Relaxed structures: MoSeTe

Sheets with different numbers of (010) layers were taken from layered MoSeTe, stacked as in the bulk. Indices refer to the conventional cell of the ordered crystal (Pnnm). Each sheet stands free in vacuum, and its atoms and in-plane lattice relaxed.

MoSeTe (Pnnm), relaxed in rVV10 (our DFT code):
{"group": "Pnnm", "cell": {"a": 5.991, "b": 13.833, "c": 3.475}, "sites": [["Mo", "4g", 0.1418, 0.2496, 0], ["Se", "4g", 0.1902, 0.6329, 0], ["Te", "4g", 0.1935, 0.8876, 0]]}

MoSeTe (Pnnm), relaxed in r2SCAN+D3(BJ) (our DFT code):
{"group": "Pnnm", "cell": {"a": 5.893, "b": 13.724, "c": 3.415}, "sites": [["Mo", "4g", 0.143, 0.2496, 0], ["Se", "4g", 0.189, 0.6341, 0], ["Te", "4g", 0.192, 0.8862, 0]]}

A sheet of MoSeTe (Pnnm), 1 layer, relaxed in HSE06+D3 (VASP):
6
Lattice="3.3742 0 0 0 5.8245 0 0 0 16.8072" pbc="T T F"
Te 0 1.118 6.538
Se 1.687 4.026 6.812
Mo 1.687 2.088 8.404
Mo 0 5 8.403
Se 0 1.114 9.996
Te 1.687 4.03 10.269

A sheet of MoSeTe (Pnnm), 1 layer, relaxed in rVV10 (our DFT code):
6
Lattice="3.4681 0 0 0 5.9836 0 0 0 16.8072" pbc="T T F"
Te 0 1.149 6.499
Se 1.734 4.136 6.784
Mo 1.734 2.144 8.405
Mo 0 5.136 8.403
Se 0 1.144 10.023
Te 1.734 4.141 10.309

A sheet of MoSeTe (Pnnm), 1 layer, relaxed in r2SCAN+D3(BJ) (our DFT code):
6
Lattice="3.4167 0 0 0 5.9006 0 0 0 16.8072" pbc="T T F"
Te 0 1.133 6.532
Se 1.708 4.079 6.814
Mo 1.708 2.115 8.404
Mo 0 5.065 8.404
Se 0 1.129 9.993
Te 1.708 4.083 10.276

A sheet of MoSeTe (Pnnm), 2 layers, relaxed in HSE06+D3 (VASP):
12
Lattice="3.3728 0 0 0 5.8214 0 0 0 23.7237" pbc="T T F"
Te 0 1.118 6.537
Se 1.686 4.022 6.808
Mo 1.686 2.087 8.403
Mo 0 4.995 8.399
Se 0 1.11 9.993
Te 1.686 4.032 10.267
Te 1.686 1.79 13.457
Se 0 4.711 13.731
Mo 0 0.827 15.325
Mo 1.686 3.735 15.32
Se 1.686 1.799 16.916
Te 0 4.703 17.187

A sheet of MoSeTe (Pnnm), 2 layers, relaxed in rVV10 (our DFT code):
12
Lattice="3.4716 0 0 0 5.9873 0 0 0 23.7237" pbc="T T F"
Te 0 1.158 6.494
Se 1.736 4.143 6.775
Mo 1.736 2.153 8.399
Mo 0 5.143 8.392
Se 0 1.147 10.015
Te 1.736 4.156 10.303
Te 1.736 1.831 13.421
Se 0 4.84 13.709
Mo 0 0.844 15.332
Mo 1.736 3.834 15.325
Se 1.736 1.845 16.948
Te 0 4.829 17.23

A sheet of MoSeTe (Pnnm), 2 layers, relaxed in r2SCAN+D3(BJ) (our DFT code):
12
Lattice="3.4159 0 0 0 5.896 0 0 0 23.7237" pbc="T T F"
Te 0 1.141 6.55
Se 1.708 4.081 6.829
Mo 1.708 2.121 8.422
Mo 0 5.067 8.418
Se 0 1.132 10.009
Te 1.708 4.093 10.293
Te 1.708 1.803 13.431
Se 0 4.764 13.714
Mo 0 0.829 15.306
Mo 1.708 3.775 15.301
Se 1.708 1.815 16.894
Te 0 4.755 17.174

A sheet of MoSeTe (Pnnm), 3 layers, relaxed in HSE06+D3 (VASP):
18
Lattice="3.3724 0 0 0 5.8195 0 0 0 30.6402" pbc="T T F"
Te 0 1.109 6.556
Se 1.686 4.012 6.827
Mo 1.686 2.077 8.423
Mo 0 4.984 8.418
Se 0 1.101 10.013
Te 1.686 4.022 10.286
Te 1.686 1.806 13.457
Se 0 4.73 13.727
Mo 0 0.844 15.325
Mo 1.686 3.754 15.315
Se 1.686 1.821 16.913
Te 0 4.716 17.183
Te 0 1.112 20.354
Se 1.686 4.011 20.628
Mo 1.686 2.074 22.222
Mo 0 4.986 22.217
Se 0 1.102 23.813
Te 1.686 4.018 24.084

A sheet of MoSeTe (Pnnm), 3 layers, relaxed in rVV10 (our DFT code):
18
Lattice="3.4723 0 0 0 5.9882 0 0 0 30.6402" pbc="T T F"
Te 0 1.153 6.494
Se 1.736 4.138 6.775
Mo 1.736 2.148 8.399
Mo 0 5.139 8.392
Se 0 1.143 10.015
Te 1.736 4.152 10.303
Te 1.736 1.833 13.416
Se 0 4.847 13.7
Mo 0 0.847 15.326
Mo 1.736 3.841 15.314
Se 1.736 1.853 16.941
Te 0 4.827 17.224
Te 0 1.158 20.338
Se 1.736 4.137 20.626
Mo 1.736 2.145 22.248
Mo 0 5.143 22.241
Se 0 1.144 23.865
Te 1.736 4.147 24.146

A sheet of MoSeTe (Pnnm), 3 layers, relaxed in r2SCAN+D3(BJ) (our DFT code):
18
Lattice="3.4152 0 0 0 5.8959 0 0 0 30.6402" pbc="T T F"
Te 0 1.133 6.573
Se 1.708 4.073 6.852
Mo 1.708 2.113 8.445
Mo 0 5.059 8.44
Se 0 1.123 10.032
Te 1.708 4.085 10.316
Te 1.708 1.81 13.45
Se 0 4.775 13.73
Mo 0 0.837 15.325
Mo 1.708 3.785 15.315
Se 1.708 1.827 16.91
Te 0 4.758 17.19
Te 0 1.137 20.324
Se 1.708 4.071 20.608
Mo 1.708 2.111 22.2
Mo 0 5.061 22.195
Se 0 1.125 23.788
Te 1.708 4.081 24.067
